Relaxed structures: YPtAu2

One point defect at a time was put into YPtAu2: Pt-on-Y antisite; Y-on-Au antisite (site 2 of 2); Pt interstitial. The perfect cell has 36 atoms. Its lattice was held, and the atoms relaxed.

A neutral Pt-on-Y antisite in YPtAu2 (I-4m2), 36-atom cell, relaxed in r2SCAN:
{"group": "I-4m2", "cell": {"a": 12.461, "c": 8.667}, "sites": [["Au", "2a", 0, 0, 0], ["Au", "2d", 0, 0.5, 0.75], ["Au", "8g", 0.1624, 0.1624, 0.5], ["Au", "8h", 0.1669, 0.3331, 0.25], ["Au", "8i", 0, 0.1591, 0.7465], ["Au", "8i", 0, 0.3327, 0.9987], ["Pt", "2b", 0, 0, 0.5], ["Pt", "2c", 0, 0.5, 0.25], ["Pt", "8h", 0.1676, 0.3324, 0.75], ["Pt", "8i", 0, 0.1654, 0.2466], ["Y", "8g", 0.1674, 0.1674, 0], ["Y", "8i", 0, 0.3321, 0.5015]]}

A neutral Pt-on-Y antisite in YPtAu2 (I-4m2), 36-atom cell, relaxed in PBEsol:
{"group": "I-4m2", "cell": {"a": 12.331, "c": 8.596}, "sites": [["Au", "2b", 0, 0, 0.5], ["Au", "2c", 0, 0.5, 0.25], ["Au", "8g", 0.1629, 0.1629, 0], ["Au", "8h", 0.167, 0.333, 0.75], ["Au", "8i", 0, 0.1603, 0.2466], ["Au", "8i", 0, 0.3325, 0.4994], ["Pt", "2a", 0, 0, 0], ["Pt", "2d", 0, 0.5, 0.75], ["Pt", "8h", 0.1673, 0.3327, 0.25], ["Pt", "8i", 0, 0.1647, 0.7484], ["Y", "8g", 0.1672, 0.1672, 0.5], ["Y", "8i", 0, 0.3323, 0.001]]}

A neutral Y-on-Au antisite (site 2 of 2) in YPtAu2 (I-4m2), 36-atom cell, relaxed in r2SCAN:
{"group": "I-4m2", "cell": {"a": 12.461, "c": 8.667}, "sites": [["Au", "2d", 0, 0.5, 0.75], ["Au", "8g", 0.1682, 0.1682, 0], ["Au", "8h", 0.1672, 0.3328, 0.25], ["Au", "8i", 0, 0.1614, 0.7546], ["Au", "8i", 0, 0.331, 0.5007], ["Pt", "2a", 0, 0, 0], ["Pt", "8g", 0.1647, 0.1647, 0.5], ["Pt", "8i", 0, 0.3373, 0.9977], ["Y", "2b", 0, 0, 0.5], ["Y", "2c", 0, 0.5, 0.25], ["Y", "8h", 0.1666, 0.3334, 0.75], ["Y", "8i", 0, 0.175, 0.2357]]}

A neutral Y-on-Au antisite (site 2 of 2) in YPtAu2 (I-4m2), 36-atom cell, relaxed in PBEsol:
{"group": "I-4m2", "cell": {"a": 12.331, "c": 8.596}, "sites": [["Au", "2d", 0, 0.5, 0.75], ["Au", "8g", 0.1675, 0.1675, 0], ["Au", "8h", 0.1671, 0.3329, 0.25], ["Au", "8i", 0, 0.1625, 0.7535], ["Au", "8i", 0, 0.3315, 0.5008], ["Pt", "2a", 0, 0, 0], ["Pt", "8g", 0.1658, 0.1658, 0.5], ["Pt", "8i", 0, 0.3364, 0.9987], ["Y", "2b", 0, 0, 0.5], ["Y", "2c", 0, 0.5, 0.25], ["Y", "8h", 0.1666, 0.3334, 0.75], ["Y", "8i", 0, 0.1744, 0.2379]]}

A neutral Pt interstitial in YPtAu2 (I-4m2), 36-atom cell, relaxed in r2SCAN:
37
Lattice="0 0 -8.6671 -6.2306 -6.2306 -4.3335 -6.2306 6.2306 4.3335" pbc="T T T"
Pt -6.231 -3.813 -11.051
Au -6.231 -6.193 -9.977
Au -6.231 -2.064 -8.753
Y -8.224 -4.16 -8.75
Y -4.237 -4.16 -8.75
Au -10.362 -2.043 -8.721
Au -2.1 -2.043 -8.721
Au -6.231 -6.159 -7.444
Pt -10.083 0.086 -6.711
Pt -2.379 0.086 -6.711
Au -8.335 -2.033 -6.555
Au -4.126 -2.033 -6.555
Pt -6.231 0.029 -6.551
Au -8.316 2.157 -6.562
Au -4.145 2.157 -6.562
Pt -6.231 -3.764 -6.428
Y -6.231 -6.139 -4.369
Au -8.342 -4.069 -4.389
Au -4.119 -4.069 -4.389
Y -10.455 -1.95 -4.397
Y -6.231 -1.933 -4.375
Y -2.006 -1.95 -4.397
Au -8.353 0.052 -4.401
Au -4.108 0.052 -4.401
Y -6.231 1.998 -4.422
Au -6.231 3.899 -2.393
Pt -8.295 -2.045 -2.21
Pt -4.166 -2.045 -2.21
Au -6.231 0.064 -2.226
Pt -8.318 2.136 -2.226
Pt -4.143 2.136 -2.226
Au -10.071 0.04 -2.077
Au -2.39 0.04 -2.077
Au -6.231 2.18 -0.05
Y -8.18 0.055 -0.033
Y -4.281 0.055 -0.033
Pt -6.231 3.908 2.261

A neutral Pt interstitial in YPtAu2 (I-4m2), 36-atom cell, relaxed in PBEsol:
37
Lattice="0 0 -8.5958 -6.1656 -6.1656 -4.2979 -6.1656 6.1656 4.2979" pbc="T T T"
Pt -6.166 -3.77 -10.969
Au -6.166 -6.121 -9.904
Y -8.135 -4.123 -8.677
Y -4.196 -4.123 -8.677
Au -6.166 -2.047 -8.677
Au -10.247 -2.028 -8.649
Au -2.084 -2.028 -8.649
Au -6.166 -6.099 -7.399
Pt -9.978 0.078 -6.665
Pt -2.353 0.078 -6.665
Au -8.245 -2.015 -6.502
Au -4.087 -2.015 -6.502
Pt -6.166 0.033 -6.499
Au -8.228 2.133 -6.507
Au -4.103 2.133 -6.507
Pt -6.166 -3.74 -6.359
Y -10.352 -1.924 -4.361
Y -1.979 -1.924 -4.361
Au -8.268 0.052 -4.361
Au -4.063 0.052 -4.361
Y -6.166 1.975 -4.382
Y -6.166 -6.078 -4.339
Au -8.258 -4.021 -4.349
Au -4.073 -4.021 -4.349
Y -6.166 -1.906 -4.343
Au -6.166 3.864 -2.38
Pt -8.214 -2.018 -2.195
Pt -4.118 -2.018 -2.195
Au -6.166 0.061 -2.208
Pt -8.229 2.111 -2.207
Pt -4.102 2.111 -2.207
Au -9.978 0.045 -2.047
Au -2.353 0.045 -2.047
Au -6.166 2.159 -0.05
Y -8.091 0.054 -0.036
Y -4.24 0.054 -0.036
Pt -6.166 3.876 2.256
